Relaxed structures: PtS

Biaxial strain was applied to PtS in the (100) plane. Positive strain is tensile. The atoms and the rest of the lattice relaxed, so that the only stress is the imposed one.

PtS (P42/mmc), relaxed in MS-PBEl (VASP):
{"group": "P4_2/mmc", "cell": {"a": 3.498, "c": 6.067}, "sites": [["Pt", "2c", 0, 0.5, 0], ["S", "2e", 0, 0, 0.25]]}

PtS (P42/mmc), -1.5% biaxial strain in the (100) plane, relaxed in r2SCAN (VASP):
{"group": "Pmmm", "cell": {"a": 3.444, "b": 3.543, "c": 6.019}, "sites": [["Pt", "1b", 0.5, 0, 0], ["Pt", "1g", 0, 0.5, 0.5], ["S", "2q", 0, 0, 0.2528]]}

PtS (P42/mmc), -1.5% biaxial strain in the (100) plane, relaxed in MS-PBEl (VASP):
{"group": "Pmmm", "cell": {"a": 3.445, "b": 3.544, "c": 5.977}, "sites": [["Pt", "1b", 0.5, 0, 0], ["Pt", "1g", 0, 0.5, 0.5], ["S", "2q", 0, 0, 0.2529]]}

PtS (P42/mmc), -3% biaxial strain in the (100) plane, relaxed in r2SCAN (VASP):
{"group": "Pmmm", "cell": {"a": 3.392, "b": 3.591, "c": 5.927}, "sites": [["Pt", "1b", 0.5, 0, 0], ["Pt", "1g", 0, 0.5, 0.5], ["S", "2q", 0, 0, 0.2559]]}

PtS (P42/mmc), -3% biaxial strain in the (100) plane, relaxed in MS-PBEl (VASP):
{"group": "Pmmm", "cell": {"a": 3.393, "b": 3.592, "c": 5.886}, "sites": [["Pt", "1b", 0.5, 0, 0], ["Pt", "1g", 0, 0.5, 0.5], ["S", "2q", 0, 0, 0.256]]}

PtS (P42/mmc), -4.5% biaxial strain in the (100) plane, relaxed in r2SCAN (VASP):
{"group": "Pmmm", "cell": {"a": 3.339, "b": 3.641, "c": 5.835}, "sites": [["Pt", "1b", 0.5, 0, 0], ["Pt", "1g", 0, 0.5, 0.5], ["S", "2q", 0, 0, 0.2592]]}

PtS (P42/mmc), -4.5% biaxial strain in the (100) plane, relaxed in PBEsol (Quantum ESPRESSO):
{"group": "Pmmm", "cell": {"a": 3.313, "b": 3.628, "c": 5.795}, "sites": [["Pt", "1b", 0.5, 0, 0], ["Pt", "1g", 0, 0.5, 0.5], ["S", "2q", 0, 0, 0.2602]]}

PtS (P42/mmc), -4.5% biaxial strain in the (100) plane, relaxed in MS-PBEl (VASP):
{"group": "Pmmm", "cell": {"a": 3.34, "b": 3.642, "c": 5.795}, "sites": [["Pt", "1b", 0.5, 0, 0], ["Pt", "1g", 0, 0.5, 0.5], ["S", "2q", 0, 0, 0.2593]]}

PtS (P42/mmc), -4.5% biaxial strain in the (100) plane, other dimensions held, relaxed in r2SCAN (VASP):
{"group": "Pmmm", "cell": {"a": 3.339, "b": 3.497, "c": 5.835}, "sites": [["Pt", "1b", 0.5, 0, 0], ["Pt", "1g", 0, 0.5, 0.5], ["S", "2q", 0, 0, 0.2552]]}

PtS (P42/mmc), -4.5% biaxial strain in the (100) plane, other dimensions held, relaxed in PBEsol (Quantum ESPRESSO):
{"group": "Pmmm", "cell": {"a": 3.313, "b": 3.469, "c": 5.795}, "sites": [["Pt", "1b", 0.5, 0, 0], ["Pt", "1g", 0, 0.5, 0.5], ["S", "2q", 0, 0, 0.2555]]}

PtS (P42/mmc), -4.5% biaxial strain in the (100) plane, other dimensions held, relaxed in MS-PBEl (VASP):
{"group": "Pmmm", "cell": {"a": 3.34, "b": 3.498, "c": 5.795}, "sites": [["Pt", "1b", 0.5, 0, 0], ["Pt", "1g", 0, 0.5, 0.5], ["S", "2q", 0, 0, 0.2553]]}
